Relaxed structures: La2Pd3InSn4

One point defect at a time was put into La2Pd3InSn4: Pd vacancy (5-fold site); In-on-Sn antisite (site 1 of 3); Sn vacancy (site 2 of 3). The perfect cell has 30 atoms. Its lattice was held, and the atoms relaxed.

La2Pd3InSn4 (P-4m2), relaxed in r2SCAN:
{"group": "P-4m2", "cell": {"a": 4.534, "c": 11.496}, "sites": [["In", "1b", 0.5, 0.5, 0], ["La", "2g", 0, 0.5, 0.7429], ["Pd", "1a", 0, 0, 0], ["Pd", "2g", 0, 0.5, 0.3732], ["Sn", "1c", 0.5, 0.5, 0.5], ["Sn", "1d", 0, 0, 0.5], ["Sn", "2g", 0, 0.5, 0.1469]]}

La2Pd3InSn4 (P-4m2), relaxed in PBEsol:
{"group": "P-4m2", "cell": {"a": 4.489, "c": 11.399}, "sites": [["In", "1b", 0.5, 0.5, 0], ["La", "2g", 0, 0.5, 0.7433], ["Pd", "1a", 0, 0, 0], ["Pd", "2g", 0, 0.5, 0.3727], ["Sn", "1c", 0.5, 0.5, 0.5], ["Sn", "1d", 0, 0, 0.5], ["Sn", "2g", 0, 0.5, 0.147]]}

A neutral Pd vacancy (5-fold site) in La2Pd3InSn4 (P-4m2), 30-atom cell, relaxed in r2SCAN:
29
Lattice="4.5335 4.5335 0 -9.067 4.5335 0 0 0 11.496" pbc="T T T"
Pd -9.007 4.53 0.129
Pd -4.534 4.534 0.058
Pd -0.06 4.537 0.129
In -2.267 6.8 0.085
Sn -2.324 4.394 1.691
Sn 2.267 4.534 1.655
Sn -6.743 4.673 1.691
La 0 2.267 2.976
La -4.482 6.819 2.958
La -0.052 6.781 2.958
Pd -2.232 4.511 4.333
Pd -6.835 4.556 4.333
Pd 2.267 4.534 4.364
Sn -4.534 4.534 5.783
Sn -2.267 6.8 5.791
Sn 0.004 0.038 5.859
Sn -2.232 2.277 5.862
Sn 2.232 2.257 5.862
Sn -0.004 4.495 5.859
Pd -4.541 2.271 7.317
Pd -4.526 6.796 7.317
Sn 0 2.267 8.461
La -6.744 4.445 8.631
La 2.267 4.534 8.557
La -2.323 4.622 8.631
Sn -4.375 2.241 10
Sn -4.692 6.826 10
In -1.623 2.232 11.221
In 1.623 2.301 11.221

A neutral Pd vacancy (5-fold site) in La2Pd3InSn4 (P-4m2), 30-atom cell, relaxed in PBEsol:
29
Lattice="4.4889 4.4889 0 -8.9778 4.4889 0 0 0 11.3994" pbc="T T T"
Pd -8.917 4.468 0.128
Pd -4.489 4.489 0.056
Pd -0.061 4.51 0.128
In -2.244 6.733 0.098
Sn 2.244 4.489 1.631
Sn -2.31 4.324 1.674
Sn -6.668 4.654 1.674
La -0.067 6.708 2.947
La -4.422 6.758 2.947
La 0 2.244 2.951
Pd -6.769 4.513 4.292
Pd -2.209 4.465 4.292
Pd 2.244 4.489 4.307
Sn -4.489 4.489 5.743
Sn 0 0.043 5.82
Sn -2.209 2.25 5.82
Sn 2.209 2.239 5.82
Sn 0 4.446 5.82
Sn -2.244 6.733 5.753
Pd -4.493 2.246 7.273
Pd -4.484 6.731 7.273
Sn 0 2.244 8.314
La 2.244 4.489 8.504
La -6.675 4.387 8.577
La -2.303 4.59 8.577
Sn -4.32 2.222 9.925
Sn -4.658 6.756 9.925
In -1.582 2.209 11.086
In 1.582 2.28 11.086

A neutral In-on-Sn antisite (site 1 of 3) in La2Pd3InSn4 (P-4m2), 30-atom cell, relaxed in r2SCAN:
{"group": "C222", "cell": {"a": 6.411, "b": 19.234, "c": 11.496}, "sites": [["In", "2b", 0, 0.5, 0], ["In", "2c", 0, 0.5, 0.5], ["In", "4g", 0, 0.1678, 0], ["La", "4k", 0.25, 0.25, 0.7415], ["La", "8l", 0.2493, 0.0833, 0.2565], ["Pd", "2a", 0, 0, 0], ["Pd", "4g", 0, 0.3325, 0], ["Pd", "4k", 0.25, 0.25, 0.3749], ["Pd", "8l", 0.2468, 0.0837, 0.6281], ["Sn", "2d", 0, 0, 0.5], ["Sn", "4h", 0, 0.1668, 0.5], ["Sn", "4h", 0, 0.3351, 0.5], ["Sn", "4k", 0.25, 0.25, 0.1486], ["Sn", "8l", 0.2498, 0.4164, 0.8537]]}

A neutral In-on-Sn antisite (site 1 of 3) in La2Pd3InSn4 (P-4m2), 30-atom cell, relaxed in PBEsol:
{"group": "C222", "cell": {"a": 6.348, "b": 19.045, "c": 11.399}, "sites": [["In", "2b", 0, 0.5, 0], ["In", "2c", 0, 0.5, 0.5], ["In", "4g", 0, 0.1678, 0], ["La", "4k", 0.25, 0.25, 0.7419], ["La", "8l", 0.2494, 0.0833, 0.2562], ["Pd", "2a", 0, 0, 0], ["Pd", "4g", 0, 0.3325, 0], ["Pd", "4k", 0.25, 0.25, 0.3744], ["Pd", "8l", 0.2467, 0.0837, 0.6286], ["Sn", "2d", 0, 0, 0.5], ["Sn", "4h", 0, 0.1668, 0.5], ["Sn", "4h", 0, 0.3351, 0.5], ["Sn", "4k", 0.25, 0.25, 0.1488], ["Sn", "8l", 0.2498, 0.4164, 0.8536]]}

A neutral Sn vacancy (site 2 of 3) in La2Pd3InSn4 (P-4m2), 30-atom cell, relaxed in r2SCAN:
{"group": "C222", "cell": {"a": 6.411, "b": 19.234, "c": 11.496}, "sites": [["In", "2b", 0, 0.5, 0], ["In", "4g", 0, 0.1646, 0], ["La", "4k", 0.25, 0.25, 0.7421], ["La", "8l", 0.2489, 0.417, 0.2644], ["Pd", "2a", 0, 0, 0], ["Pd", "4g", 0, 0.3355, 0], ["Pd", "4k", 0.25, 0.25, 0.3733], ["Pd", "8l", 0.2493, 0.4176, 0.6246], ["Sn", "2c", 0, 0.5, 0.5], ["Sn", "4h", 0, 0.1625, 0.5], ["Sn", "4h", 0, 0.3315, 0.5], ["Sn", "4k", 0.25, 0.25, 0.1463], ["Sn", "8l", 0.249, 0.082, 0.8498]]}

A neutral Sn vacancy (site 2 of 3) in La2Pd3InSn4 (P-4m2), 30-atom cell, relaxed in PBEsol:
{"group": "C222", "cell": {"a": 6.348, "b": 19.045, "c": 11.399}, "sites": [["In", "2b", 0, 0.5, 0], ["In", "4g", 0, 0.1641, 0], ["La", "4k", 0.25, 0.25, 0.7419], ["La", "8l", 0.2487, 0.4168, 0.2631], ["Pd", "2a", 0, 0, 0], ["Pd", "4g", 0, 0.336, 0], ["Pd", "4k", 0.25, 0.25, 0.3729], ["Pd", "8l", 0.2451, 0.0807, 0.6235], ["Sn", "2c", 0, 0.5, 0.5], ["Sn", "4h", 0, 0.1632, 0.5], ["Sn", "4h", 0, 0.3327, 0.5], ["Sn", "4k", 0.25, 0.25, 0.146], ["Sn", "8l", 0.2491, 0.0819, 0.8489]]}
